Relaxed structures: LaNbO4

Hydrostatic pressure was applied to LaNbO4. The atoms and the lattice relaxed at each pressure.

LaNbO4 (I41/a), at 3 GPa, relaxed in PBE:
{"group": "I4_1/a", "origin": 2, "cell": {"a": 5.395, "c": 11.592}, "sites": [["La", "4b", 0, 0.25, 0.625], ["Nb", "4a", 0, 0.25, 0.125], ["O", "16f", 0.1623, 0.0059, 0.2114]]}

LaNbO4 (I41/a), at 6 GPa, relaxed in PBE:
{"group": "I4_1/a", "origin": 2, "cell": {"a": 5.361, "c": 11.456}, "sites": [["La", "4b", 0, 0.25, 0.625], ["Nb", "4a", 0, 0.25, 0.125], ["O", "16f", 0.1662, 0.0077, 0.2128]]}

LaNbO4 (I41/a), at 9 GPa, relaxed in PBE:
{"group": "I4_1/a", "origin": 2, "cell": {"a": 5.331, "c": 11.327}, "sites": [["La", "4b", 0, 0.25, 0.625], ["Nb", "4a", 0, 0.25, 0.125], ["O", "16f", 0.1701, 0.0095, 0.2141]]}
